Relaxed structures: Sr2CuSi

Films of Sr2CuSi with (11-20) faces were cut to different thicknesses. Each has the bulk's composition, and bare surfaces. Indices refer to the conventional cell of the ordered crystal (R3m). The in-plane lattice was held at the bulk's, and all atoms relaxed.

The (11-20) surface of Sr2CuSi (R3m), 4.2 Å film, relaxed in r2SCAN:
8
Lattice="8.5719 0.0087 0 -2.0762 6.9928 0 0 0 15.0811" pbc="T T F"
Sr 3.63 2.317 6.436
Sr 7.488 3.541 6.477
Si 4.819 5.305 6.465
Cu 6.267 0.502 6.757
Cu 5.229 3.998 8.324
Sr 8.526 0.045 8.604
Si 5.857 1.809 8.616
Sr 2.592 5.814 8.645

The (11-20) surface of Sr2CuSi (R3m), 4.2 Å film, relaxed in PBEsol:
8
Lattice="8.4549 0.009 0 -2.0475 6.8961 0 0 0 15.0811" pbc="T T F"
Sr 3.588 2.277 6.446
Si 4.752 5.232 6.449
Sr 7.382 3.479 6.485
Cu 6.18 0.517 6.738
Cu 5.156 3.965 8.343
Sr 8.406 0.031 8.596
Si 5.775 1.784 8.633
Sr 2.564 5.725 8.635

The (11-20) surface of Sr2CuSi (R3m), 6.2 Å film, relaxed in r2SCAN:
12
Lattice="8.5719 0.0087 0 -2.0762 6.9928 0 0 0 17.1622" pbc="T T F"
Sr 3.674 2.363 6.399
Sr 7.428 3.534 6.416
Si 4.845 5.243 6.428
Cu 6.289 0.431 6.784
Sr 0.091 0.043 8.581
Si 5.851 1.891 8.581
Cu 5.177 4.192 8.581
Sr 2.451 5.719 8.581
Cu 6.289 0.431 10.378
Sr 7.428 3.534 10.747
Si 4.845 5.243 10.734
Sr 3.674 2.363 10.764

The (11-20) surface of Sr2CuSi (R3m), 6.2 Å film, relaxed in PBEsol:
12
Lattice="8.4549 0.009 0 -2.0475 6.8961 0 0 0 17.1622" pbc="T T F"
Sr 3.618 2.32 6.417
Sr 7.333 3.47 6.431
Si 4.783 5.168 6.432
Cu 6.197 0.447 6.762
Sr 0.083 0.043 8.581
Si 5.768 1.864 8.581
Cu 5.108 4.142 8.581
Sr 2.427 5.647 8.581
Cu 6.197 0.447 10.4
Sr 3.618 2.32 10.745
Sr 7.333 3.47 10.731
Si 4.783 5.168 10.73

The (11-20) surface of Sr2CuSi (R3m), 8.3 Å film, relaxed in r2SCAN:
16
Lattice="8.5719 0.0087 0 -2.0762 6.9928 0 0 0 19.2432" pbc="T T F"
Sr 3.679 2.401 6.36
Sr 7.42 3.469 6.378
Si 4.889 5.241 6.466
Cu 6.283 0.428 6.724
Sr 0.046 0.052 8.576
Si 5.845 1.813 8.554
Cu 5.2 4.138 8.605
Sr 2.475 5.781 8.563
Cu 6.238 0.641 10.639
Sr 3.513 2.284 10.68
Sr -0.993 3.548 10.667
Si 4.807 5.309 10.689
Cu 5.245 3.924 12.519
Si 5.927 1.745 12.777
Sr 2.641 5.898 12.884
Sr 6.382 6.966 12.866

The (11-20) surface of Sr2CuSi (R3m), 8.3 Å film, relaxed in PBEsol:
16
Lattice="8.4549 0.009 0 -2.0475 6.8961 0 0 0 19.2432" pbc="T T F"
Sr 3.629 2.345 6.396
Sr 7.325 3.419 6.413
Si 4.813 5.164 6.47
Cu 6.194 0.439 6.725
Sr 0.054 0.054 8.579
Si 5.77 1.791 8.575
Cu 5.129 4.087 8.607
Sr 2.432 5.704 8.569
Cu 6.153 0.639 10.636
Sr 3.456 2.256 10.675
Sr -0.969 3.502 10.664
Si 4.746 5.24 10.668
Cu 5.171 3.887 12.518
Si 5.837 1.716 12.773
Sr 2.605 5.793 12.847
Sr 6.302 6.868 12.83

The (11-20) surface of Sr2CuSi (R3m), 10.4 Å film, relaxed in r2SCAN:
20
Lattice="8.5719 0.0087 0 -2.0762 6.9928 0 0 0 21.3243" pbc="T T F"
Sr 3.706 2.394 6.333
Sr 7.42 3.439 6.365
Si 4.904 5.238 6.4
Cu 6.287 0.42 6.696
Sr 0.028 0.026 8.541
Sr 2.508 5.78 8.52
Si 5.844 1.81 8.556
Cu 5.199 4.144 8.555
Cu 6.227 0.615 10.662
Sr 3.516 2.364 10.662
Sr 7.513 3.558 10.662
Si 4.827 5.271 10.662
Sr 0.028 0.026 12.783
Si 5.844 1.81 12.768
Cu 5.199 4.144 12.769
Sr 2.508 5.78 12.804
Cu 6.287 0.42 14.628
Si 4.904 5.238 14.924
Sr 3.706 2.394 14.991
Sr 7.42 3.439 14.959

The (11-20) surface of Sr2CuSi (R3m), 10.4 Å film, relaxed in PBEsol:
20
Lattice="8.4549 0.009 0 -2.0475 6.8961 0 0 0 21.3243" pbc="T T F"
Sr 3.652 2.339 6.381
Sr 7.327 3.387 6.413
Si 4.831 5.16 6.432
Cu 6.198 0.432 6.717
Sr 2.462 5.701 8.544
Sr 0.04 0.031 8.564
Si 5.766 1.787 8.589
Cu 5.127 4.09 8.573
Cu 6.145 0.611 10.662
Sr 3.447 2.328 10.662
Sr -1.021 3.507 10.662
Si 4.764 5.2 10.662
Si 5.766 1.787 12.735
Sr 0.04 0.031 12.761
Cu 5.127 4.09 12.751
Sr 2.462 5.701 12.78
Cu 6.198 0.432 14.607
Sr 3.652 2.339 14.943
Sr 7.327 3.387 14.911
Si 4.831 5.16 14.893
